Relaxed structures: Cu2O

The amount of Mg in Cu2O was varied, by putting it in place of one Cu atom in cells of 24, 12 and 6 atoms. In each cell the atoms and the lattice relaxed.

Mg substituting for Cu in Cu2O (Pn-3m), 6.25% Mg, relaxed in PBE (VASP):
{"group": "R-3m", "cell": {"a": 12.154, "c": 7.649}, "sites": [["Cu", "9e", 0, 0.5, 0], ["Cu", "18f", 0, 0.2509, 0], ["Cu", "18h", 0.0833, 0.1665, 0.6595], ["Mg", "3a", 0, 0, 0], ["O", "6c", 0, 0, 0.253], ["O", "18h", 0.0012, 0.5006, 0.7549]]}

Mg substituting for Cu in Cu2O (Pn-3m), 12.5% Mg, relaxed in PBE (VASP):
{"group": "R-3m", "cell": {"a": 6.132, "c": 15.326}, "sites": [["Cu", "3a", 0, 0, 0], ["Cu", "9d", 0, 0.5, 0.5], ["Cu", "9e", 0, 0.5, 0], ["Mg", "3b", 0, 0, 0.5], ["O", "6c", 0, 0, 0.1231], ["O", "6c", 0, 0, 0.3742]]}

Mg substituting for Cu in Cu2O (Pn-3m), 25% Mg, spin-polarized, relaxed in PBE (VASP):
{"group": "R-3m", "cell": {"a": 6.242, "c": 7.618}, "sites": [["Cu", "9e", 0, 0.5, 0], ["Mg", "3a", 0, 0, 0], ["O", "6c", 0, 0, 0.2555]]}
